Relaxed structures: W2MoCrN4

One point defect at a time was put into W2MoCrN4: N vacancy (next to 3 Cr and 3 W); W vacancy; C interstitial. The perfect cell has 32 atoms. Its lattice was held, and the atoms relaxed.

W2MoCrN4 (P-6m2), relaxed in r2SCAN+SOC:
{"group": "P-6m2", "cell": {"a": 2.802, "c": 11.252}, "sites": [["Cr", "1b", 0, 0, 0.5], ["Mo", "1a", 0, 0, 0], ["N", "2h", "1/3", "2/3", 0.1246], ["N", "2i", "2/3", "1/3", 0.3874], ["W", "2g", 0, 0, 0.2582]]}

A neutral N vacancy (next to 3 Cr and 3 W) in W2MoCrN4 (P-6m2), 32-atom cell, relaxed in r2SCAN:
{"group": "P3m1", "cell": {"a": 5.604, "c": 11.25}, "sites": [["Cr", "1c", "2/3", "1/3", 0.4994], ["Cr", "3d", 0.1733, 0.3465, 0.4993], ["Mo", "1c", "2/3", "1/3", 0.0008], ["Mo", "3d", 0.1677, 0.3354, 0.0001], ["N", "1a", 0, 0, 0.5979], ["N", "1b", "1/3", "2/3", 0.1283], ["N", "1b", "1/3", "2/3", 0.8706], ["N", "3d", 0.0037, 0.5018, 0.3888], ["N", "3d", 0.3324, 0.1662, 0.1255], ["N", "3d", 0.3341, 0.1671, 0.8765], ["N", "3d", 0.5008, 0.0016, 0.6143], ["W", "1c", "2/3", "1/3", 0.2585], ["W", "1c", "2/3", "1/3", 0.7424], ["W", "3d", 0.1631, 0.3262, 0.7404], ["W", "3d", 0.1653, 0.3306, 0.26]]}

A neutral N vacancy (next to 3 Cr and 3 W) in W2MoCrN4 (P-6m2), 32-atom cell, relaxed in PBEsol:
{"group": "P3m1", "cell": {"a": 5.583, "c": 11.175}, "sites": [["Cr", "1c", "2/3", "1/3", 0.5001], ["Cr", "3d", 0.1727, 0.3453, 0.4997], ["Mo", "1c", "2/3", "1/3", 0.0008], ["Mo", "3d", 0.1673, 0.3346, 0], ["N", "1a", 0, 0, 0.5998], ["N", "1b", "1/3", "2/3", 0.1281], ["N", "1b", "1/3", "2/3", 0.871], ["N", "3d", 0.0033, 0.5017, 0.3885], ["N", "3d", 0.3325, 0.1663, 0.1261], ["N", "3d", 0.3339, 0.167, 0.8754], ["N", "3d", 0.5006, 0.0013, 0.614], ["W", "1c", "2/3", "1/3", 0.2591], ["W", "1c", "2/3", "1/3", 0.7427], ["W", "3d", 0.1643, 0.3286, 0.7408], ["W", "3d", 0.166, 0.3319, 0.2593]]}

A neutral N vacancy (next to 3 Cr and 3 W) in W2MoCrN4 (P-6m2), 32-atom cell, relaxed in r2SCAN+SOC:
{"group": "P3m1", "cell": {"a": 5.603, "c": 11.252}, "sites": [["Cr", "1c", "2/3", "1/3", 0.4994], ["Cr", "3d", 0.1733, 0.3466, 0.4992], ["Mo", "1c", "2/3", "1/3", 0.0008], ["Mo", "3d", 0.1677, 0.3354, 0.0001], ["N", "1a", 0, 0, 0.5978], ["N", "1b", "1/3", "2/3", 0.1284], ["N", "1b", "1/3", "2/3", 0.8706], ["N", "3d", 0.0037, 0.5019, 0.3889], ["N", "3d", 0.3324, 0.1662, 0.1255], ["N", "3d", 0.3341, 0.167, 0.8766], ["N", "3d", 0.5008, 0.0016, 0.6143], ["W", "1c", "2/3", "1/3", 0.2585], ["W", "1c", "2/3", "1/3", 0.7424], ["W", "3d", 0.1632, 0.3263, 0.7404], ["W", "3d", 0.1653, 0.3306, 0.26]]}

A neutral W vacancy in W2MoCrN4 (P-6m2), 32-atom cell, relaxed in r2SCAN:
{"group": "P3m1", "cell": {"a": 5.604, "c": 11.25}, "sites": [["Cr", "1a", 0, 0, 0.4897], ["Cr", "3d", 0.5058, 0.0116, 0.4969], ["Mo", "1a", 0, 0, 0.0095], ["Mo", "3d", 0.0048, 0.5024, 0.0027], ["N", "1b", "1/3", "2/3", 0.3849], ["N", "1b", "1/3", "2/3", 0.6124], ["N", "1c", "2/3", "1/3", 0.1271], ["N", "1c", "2/3", "1/3", 0.8786], ["N", "3d", 0.1665, 0.333, 0.8778], ["N", "3d", 0.1684, 0.3368, 0.1263], ["N", "3d", 0.3335, 0.1668, 0.6111], ["N", "3d", 0.334, 0.167, 0.3839], ["W", "1a", 0, 0, 0.7421], ["W", "3d", 0.5001, 0.0002, 0.7419], ["W", "3d", 0.5002, 0.0004, 0.2587]]}

A neutral W vacancy in W2MoCrN4 (P-6m2), 32-atom cell, relaxed in PBEsol:
{"group": "P3m1", "cell": {"a": 5.583, "c": 11.175}, "sites": [["Cr", "1a", 0, 0, 0.4904], ["Cr", "3d", 0.5051, 0.0101, 0.4971], ["Mo", "1a", 0, 0, 0.0091], ["Mo", "3d", 0.0048, 0.5024, 0.0022], ["N", "1b", "1/3", "2/3", 0.3848], ["N", "1b", "1/3", "2/3", 0.6129], ["N", "1c", "2/3", "1/3", 0.1277], ["N", "1c", "2/3", "1/3", 0.8777], ["N", "3d", 0.1665, 0.333, 0.8767], ["N", "3d", 0.168, 0.336, 0.1267], ["N", "3d", 0.3337, 0.1668, 0.6118], ["N", "3d", 0.3345, 0.1672, 0.3844], ["W", "1a", 0, 0, 0.7422], ["W", "3d", 0.0002, 0.5001, 0.258], ["W", "3d", 0.5001, 0.0001, 0.7421]]}

A neutral W vacancy in W2MoCrN4 (P-6m2), 32-atom cell, relaxed in r2SCAN+SOC:
{"group": "P3m1", "cell": {"a": 5.603, "c": 11.252}, "sites": [["Cr", "1a", 0, 0, 0.4899], ["Cr", "3d", 0.5058, 0.0116, 0.4969], ["Mo", "1a", 0, 0, 0.0094], ["Mo", "3d", 0.0047, 0.5024, 0.0026], ["N", "1b", "1/3", "2/3", 0.3843], ["N", "1b", "1/3", "2/3", 0.6121], ["N", "1c", "2/3", "1/3", 0.1267], ["N", "1c", "2/3", "1/3", 0.8785], ["N", "3d", 0.1665, 0.3329, 0.8779], ["N", "3d", 0.1685, 0.3369, 0.1262], ["N", "3d", 0.3337, 0.1668, 0.6114], ["N", "3d", 0.3338, 0.1669, 0.3838], ["W", "1a", 0, 0, 0.742], ["W", "3d", 0.5, 0, 0.742], ["W", "3d", 0.5007, 0.0014, 0.2589]]}

A neutral C interstitial in W2MoCrN4 (P-6m2), 32-atom cell, relaxed in r2SCAN:
{"group": "P3m1", "cell": {"a": 5.604, "c": 11.25}, "sites": [["C", "1c", "2/3", "1/3", 0.9236], ["Cr", "1a", 0, 0, 0.5052], ["Cr", "3d", 0.5022, 0.0044, 0.5008], ["Mo", "1a", 0, 0, 0.0046], ["Mo", "3d", 0.0106, 0.5053, 0.0156], ["N", "1b", "1/3", "2/3", 0.3878], ["N", "1b", "1/3", "2/3", 0.6015], ["N", "1c", "2/3", "1/3", 0.1377], ["N", "1c", "2/3", "1/3", 0.8083], ["N", "3d", 0.163, 0.326, 0.136], ["N", "3d", 0.1672, 0.3343, 0.88], ["N", "3d", 0.3316, 0.1658, 0.6158], ["N", "3d", 0.3326, 0.1663, 0.3927], ["W", "1a", 0, 0, 0.2646], ["W", "1a", 0, 0, 0.7476], ["W", "3d", 0.0308, 0.5154, 0.7341], ["W", "3d", 0.5007, 0.0014, 0.2648]]}

A neutral C interstitial in W2MoCrN4 (P-6m2), 32-atom cell, relaxed in PBEsol:
{"group": "P3m1", "cell": {"a": 5.583, "c": 11.175}, "sites": [["C", "1c", "2/3", "1/3", 0.9247], ["Cr", "1a", 0, 0, 0.5046], ["Cr", "3d", 0.5017, 0.0035, 0.5008], ["Mo", "1a", 0, 0, 0.0046], ["Mo", "3d", 0.0118, 0.5059, 0.0157], ["N", "1b", "1/3", "2/3", 0.388], ["N", "1b", "1/3", "2/3", 0.6016], ["N", "1c", "2/3", "1/3", 0.1381], ["N", "1c", "2/3", "1/3", 0.809], ["N", "3d", 0.1629, 0.3257, 0.1364], ["N", "3d", 0.1672, 0.3344, 0.8794], ["N", "3d", 0.3317, 0.1658, 0.6158], ["N", "3d", 0.3328, 0.1664, 0.3922], ["W", "1a", 0, 0, 0.2645], ["W", "1a", 0, 0, 0.7474], ["W", "3d", 0.029, 0.5145, 0.7342], ["W", "3d", 0.5005, 0.001, 0.2646]]}

A neutral C interstitial in W2MoCrN4 (P-6m2), 32-atom cell, relaxed in r2SCAN+SOC:
{"group": "P3m1", "cell": {"a": 5.603, "c": 11.252}, "sites": [["C", "1c", "2/3", "1/3", 0.9233], ["Cr", "1a", 0, 0, 0.5053], ["Cr", "3d", 0.5023, 0.0045, 0.5007], ["Mo", "1a", 0, 0, 0.0048], ["Mo", "3d", 0.0104, 0.5052, 0.0156], ["N", "1b", "1/3", "2/3", 0.3875], ["N", "1b", "1/3", "2/3", 0.6014], ["N", "1c", "2/3", "1/3", 0.1375], ["N", "1c", "2/3", "1/3", 0.808], ["N", "3d", 0.163, 0.326, 0.136], ["N", "3d", 0.1672, 0.3344, 0.8803], ["N", "3d", 0.3317, 0.1658, 0.6158], ["N", "3d", 0.3326, 0.1663, 0.3927], ["W", "1a", 0, 0, 0.2647], ["W", "1a", 0, 0, 0.7478], ["W", "3d", 0.0308, 0.5154, 0.734], ["W", "3d", 0.5008, 0.0016, 0.2648]]}
